Relaxed structures: VNi2Al

Biaxial strain was applied to VNi2Al in the (001) plane. Positive strain is tensile. The atoms and the rest of the lattice relaxed, so that the only stress is the imposed one.

VNi2Al (P4/mmm), relaxed in r2SCAN (our DFT code):
{"group": "P4/mmm", "cell": {"a": 2.65, "c": 6.667}, "sites": [["Al", "1a", 0, 0, 0], ["Ni", "2h", 0.5, 0.5, 0.2387], ["V", "1b", 0, 0, 0.5]]}

VNi2Al (P4/mmm), relaxed in vdW-DF-cx (VASP):
{"group": "P4/mmm", "cell": {"a": 2.649, "c": 6.671}, "sites": [["Al", "1a", 0, 0, 0], ["Ni", "2h", 0.5, 0.5, 0.2412], ["V", "1b", 0, 0, 0.5]]}

VNi2Al (P4/mmm), relaxed in MS-PBEl (VASP):
{"group": "P4/mmm", "cell": {"a": 2.651, "c": 6.703}, "sites": [["Al", "1a", 0, 0, 0], ["Ni", "2h", 0.5, 0.5, 0.2397], ["V", "1b", 0, 0, 0.5]]}

VNi2Al (P4/mmm), relaxed in r2SCAN+rVV10 (our DFT code):
{"group": "P4/mmm", "cell": {"a": 2.642, "c": 6.655}, "sites": [["Al", "1a", 0, 0, 0], ["Ni", "2h", 0.5, 0.5, 0.2387], ["V", "1b", 0, 0, 0.5]]}

VNi2Al (P4/mmm), relaxed in HSE06 (our DFT code):
{"group": "P4/mmm", "cell": {"a": 2.624, "c": 6.754}, "sites": [["Al", "1a", 0, 0, 0], ["Ni", "2h", 0.5, 0.5, 0.2352], ["V", "1b", 0, 0, 0.5]]}

VNi2Al (P4/mmm), relaxed in HISS (our DFT code):
{"group": "P4/mmm", "cell": {"a": 2.647, "c": 6.57}, "sites": [["Al", "1a", 0, 0, 0], ["Ni", "2h", 0.5, 0.5, 0.2299], ["V", "1b", 0, 0, 0.5]]}

VNi2Al (P4/mmm), -2% biaxial strain in the (001) plane, relaxed in r2SCAN (our DFT code):
{"group": "P4/mmm", "cell": {"a": 2.597, "c": 6.857}, "sites": [["Al", "1a", 0, 0, 0], ["Ni", "2h", 0.5, 0.5, 0.2401], ["V", "1b", 0, 0, 0.5]]}

VNi2Al (P4/mmm), -2% biaxial strain in the (001) plane, relaxed in PBEsol (our DFT code):
{"group": "P4/mmm", "cell": {"a": 2.587, "c": 6.856}, "sites": [["Al", "1a", 0, 0, 0], ["Ni", "2h", 0.5, 0.5, 0.2422], ["V", "1b", 0, 0, 0.5]]}

VNi2Al (P4/mmm), -2% biaxial strain in the (001) plane, relaxed in MS-PBEl (VASP):
{"group": "P4/mmm", "cell": {"a": 2.598, "c": 6.88}, "sites": [["Al", "1a", 0, 0, 0], ["Ni", "2h", 0.5, 0.5, 0.2413], ["V", "1b", 0, 0, 0.5]]}

VNi2Al (P4/mmm), -2% biaxial strain in the (001) plane, relaxed in r2SCAN+rVV10 (our DFT code):
{"group": "P4/mmm", "cell": {"a": 2.589, "c": 6.843}, "sites": [["Al", "1a", 0, 0, 0], ["Ni", "2h", 0.5, 0.5, 0.2402], ["V", "1b", 0, 0, 0.5]]}

VNi2Al (P4/mmm), -2% biaxial strain in the (001) plane, relaxed in HISS (our DFT code):
{"group": "P4/mmm", "cell": {"a": 2.594, "c": 6.78}, "sites": [["Al", "1a", 0, 0, 0], ["Ni", "2h", 0.5, 0.5, 0.2331], ["V", "1b", 0, 0, 0.5]]}

VNi2Al (P4/mmm), -1% biaxial strain in the (001) plane, relaxed in r2SCAN (our DFT code):
{"group": "P4/mmm", "cell": {"a": 2.623, "c": 6.767}, "sites": [["Al", "1a", 0, 0, 0], ["Ni", "2h", 0.5, 0.5, 0.2393], ["V", "1b", 0, 0, 0.5]]}

VNi2Al (P4/mmm), -1% biaxial strain in the (001) plane, relaxed in PBEsol (our DFT code):
{"group": "P4/mmm", "cell": {"a": 2.613, "c": 6.766}, "sites": [["Al", "1a", 0, 0, 0], ["Ni", "2h", 0.5, 0.5, 0.2415], ["V", "1b", 0, 0, 0.5]]}

VNi2Al (P4/mmm), -1% biaxial strain in the (001) plane, relaxed in MS-PBEl (VASP):
{"group": "P4/mmm", "cell": {"a": 2.625, "c": 6.793}, "sites": [["Al", "1a", 0, 0, 0], ["Ni", "2h", 0.5, 0.5, 0.2402], ["V", "1b", 0, 0, 0.5]]}

VNi2Al (P4/mmm), -1% biaxial strain in the (001) plane, relaxed in r2SCAN+rVV10 (our DFT code):
{"group": "P4/mmm", "cell": {"a": 2.616, "c": 6.751}, "sites": [["Al", "1a", 0, 0, 0], ["Ni", "2h", 0.5, 0.5, 0.2394], ["V", "1b", 0, 0, 0.5]]}

VNi2Al (P4/mmm), -1% biaxial strain in the (001) plane, relaxed in HISS (our DFT code):
{"group": "P4/mmm", "cell": {"a": 2.62, "c": 6.696}, "sites": [["Al", "1a", 0, 0, 0], ["Ni", "2h", 0.5, 0.5, 0.2316], ["V", "1b", 0, 0, 0.5]]}

VNi2Al (P4/mmm), +1% biaxial strain in the (001) plane, relaxed in r2SCAN (our DFT code):
{"group": "P4/mmm", "cell": {"a": 2.676, "c": 6.571}, "sites": [["Al", "1a", 0, 0, 0], ["Ni", "2h", 0.5, 0.5, 0.2381], ["V", "1b", 0, 0, 0.5]]}

VNi2Al (P4/mmm), +1% biaxial strain in the (001) plane, relaxed in PBEsol (our DFT code):
{"group": "P4/mmm", "cell": {"a": 2.666, "c": 6.572}, "sites": [["Al", "1a", 0, 0, 0], ["Ni", "2h", 0.5, 0.5, 0.2405], ["V", "1b", 0, 0, 0.5]]}

VNi2Al (P4/mmm), +1% biaxial strain in the (001) plane, relaxed in MS-PBEl (VASP):
{"group": "P4/mmm", "cell": {"a": 2.678, "c": 6.592}, "sites": [["Al", "1a", 0, 0, 0], ["Ni", "2h", 0.5, 0.5, 0.2389], ["V", "1b", 0, 0, 0.5]]}

VNi2Al (P4/mmm), +1% biaxial strain in the (001) plane, relaxed in r2SCAN+rVV10 (our DFT code):
{"group": "P4/mmm", "cell": {"a": 2.668, "c": 6.562}, "sites": [["Al", "1a", 0, 0, 0], ["Ni", "2h", 0.5, 0.5, 0.238], ["V", "1b", 0, 0, 0.5]]}

VNi2Al (P4/mmm), +1% biaxial strain in the (001) plane, relaxed in HISS (our DFT code):
{"group": "P4/mmm", "cell": {"a": 2.673, "c": 6.512}, "sites": [["Al", "1a", 0, 0, 0], ["Ni", "2h", 0.5, 0.5, 0.2298], ["V", "1b", 0, 0, 0.5]]}

VNi2Al (P4/mmm), +2% biaxial strain in the (001) plane, relaxed in r2SCAN (our DFT code):
{"group": "P4/mmm", "cell": {"a": 2.703, "c": 6.485}, "sites": [["Al", "1a", 0, 0, 0], ["Ni", "2h", 0.5, 0.5, 0.2378], ["V", "1b", 0, 0, 0.5]]}

VNi2Al (P4/mmm), +2% biaxial strain in the (001) plane, relaxed in PBEsol (our DFT code):
{"group": "P4/mmm", "cell": {"a": 2.693, "c": 6.481}, "sites": [["Al", "1a", 0, 0, 0], ["Ni", "2h", 0.5, 0.5, 0.2402], ["V", "1b", 0, 0, 0.5]]}

VNi2Al (P4/mmm), +2% biaxial strain in the (001) plane, relaxed in vdW-DF-cx (VASP):
{"group": "P4/mmm", "cell": {"a": 2.702, "c": 6.484}, "sites": [["Al", "1a", 0, 0, 0], ["Ni", "2h", 0.5, 0.5, 0.2407], ["V", "1b", 0, 0, 0.5]]}

VNi2Al (P4/mmm), +2% biaxial strain in the (001) plane, relaxed in MS-PBEl (VASP):
{"group": "P4/mmm", "cell": {"a": 2.704, "c": 6.506}, "sites": [["Al", "1a", 0, 0, 0], ["Ni", "2h", 0.5, 0.5, 0.2387], ["V", "1b", 0, 0, 0.5]]}

VNi2Al (P4/mmm), +2% biaxial strain in the (001) plane, relaxed in r2SCAN+rVV10 (our DFT code):
{"group": "P4/mmm", "cell": {"a": 2.695, "c": 6.478}, "sites": [["Al", "1a", 0, 0, 0], ["Ni", "2h", 0.5, 0.5, 0.2377], ["V", "1b", 0, 0, 0.5]]}

VNi2Al (P4/mmm), +2% biaxial strain in the (001) plane, relaxed in HSE06 (our DFT code):
{"group": "P4/mmm", "cell": {"a": 2.676, "c": 6.535}, "sites": [["Al", "1a", 0, 0, 0], ["Ni", "2h", 0.5, 0.5, 0.2334], ["V", "1b", 0, 0, 0.5]]}

VNi2Al (P4/mmm), +2% biaxial strain in the (001) plane, relaxed in HISS (our DFT code):
{"group": "P4/mmm", "cell": {"a": 2.7, "c": 6.447}, "sites": [["Al", "1a", 0, 0, 0], ["Ni", "2h", 0.5, 0.5, 0.2297], ["V", "1b", 0, 0, 0.5]]}

VNi2Al (P4/mmm), +2% biaxial strain in the (001) plane, other dimensions held, relaxed in r2SCAN (our DFT code):
{"group": "P4/mmm", "cell": {"a": 2.703, "c": 6.668}, "sites": [["Al", "1a", 0, 0, 0], ["Ni", "2h", 0.5, 0.5, 0.2388], ["V", "1b", 0, 0, 0.5]]}

VNi2Al (P4/mmm), +2% biaxial strain in the (001) plane, other dimensions held, relaxed in PBEsol (our DFT code):
{"group": "P4/mmm", "cell": {"a": 2.693, "c": 6.669}, "sites": [["Al", "1a", 0, 0, 0], ["Ni", "2h", 0.5, 0.5, 0.2414], ["V", "1b", 0, 0, 0.5]]}

VNi2Al (P4/mmm), +2% biaxial strain in the (001) plane, other dimensions held, relaxed in MS-PBEl (VASP):
{"group": "P4/mmm", "cell": {"a": 2.704, "c": 6.703}, "sites": [["Al", "1a", 0, 0, 0], ["Ni", "2h", 0.5, 0.5, 0.2398], ["V", "1b", 0, 0, 0.5]]}

VNi2Al (P4/mmm), +2% biaxial strain in the (001) plane, other dimensions held, relaxed in r2SCAN+rVV10 (our DFT code):
{"group": "P4/mmm", "cell": {"a": 2.695, "c": 6.655}, "sites": [["Al", "1a", 0, 0, 0], ["Ni", "2h", 0.5, 0.5, 0.2387], ["V", "1b", 0, 0, 0.5]]}

VNi2Al (P4/mmm), +2% biaxial strain in the (001) plane, other dimensions held, relaxed in HISS (our DFT code):
{"group": "P4/mmm", "cell": {"a": 2.7, "c": 6.57}, "sites": [["Al", "1a", 0, 0, 0], ["Ni", "2h", 0.5, 0.5, 0.2293], ["V", "1b", 0, 0, 0.5]]}
